Relaxed structures: RuCuAl4

One point defect at a time was put into RuCuAl4: Al vacancy; Cu vacancy; C interstitial. The perfect cell has 24 atoms. Its lattice was held, and the atoms relaxed.

A neutral Al vacancy in RuCuAl4 (P4/mmm), 24-atom cell, relaxed in PBEsol (VASP):
23
Lattice="4.2668 4.2668 5.3959 -4.2668 4.2668 -5.3959 -4.2668 4.2668 5.3959" pbc="T T T"
Al -2.133 4.267 -1.713
Al -4.313 6.408 -1.354
Cu -4.212 4.267 0.011
Cu -0.055 4.267 0.011
Cu -4.25 8.534 0.015
Cu -0.016 8.534 0.015
Al -2.133 8.534 1.35
Al 0.17 2.09 1.39
Al -2.133 4.267 1.372
Al -4.437 6.444 1.39
Al 0.17 6.444 1.39
Ru -4.267 4.267 2.691
Ru 0 4.267 2.691
Ru -4.18 8.534 2.738
Ru -0.087 8.534 2.738
Al 2.133 4.267 4.03
Al -4.22 6.392 4.042
Al -0.047 6.392 4.042
Al -4.22 10.675 4.042
Al -2.133 4.267 4.083
Al -2.133 8.534 4.064
Al -0.17 6.356 6.786
Al -2.133 8.534 6.763

A neutral C interstitial in RuCuAl4 (P4/mmm), 24-atom cell, relaxed in PBEsol (VASP):
{"group": "I4/mmm", "cell": {"a": 8.534, "c": 10.792}, "sites": [["Al", "16n", 0, 0.2278, 0.3766], ["Al", "16n", 0, 0.2584, 0.1304], ["C", "2b", 0, 0, 0.5], ["Cu", "8h", 0.2391, 0.2391, 0], ["Ru", "8f", 0.25, 0.25, 0.25]]}
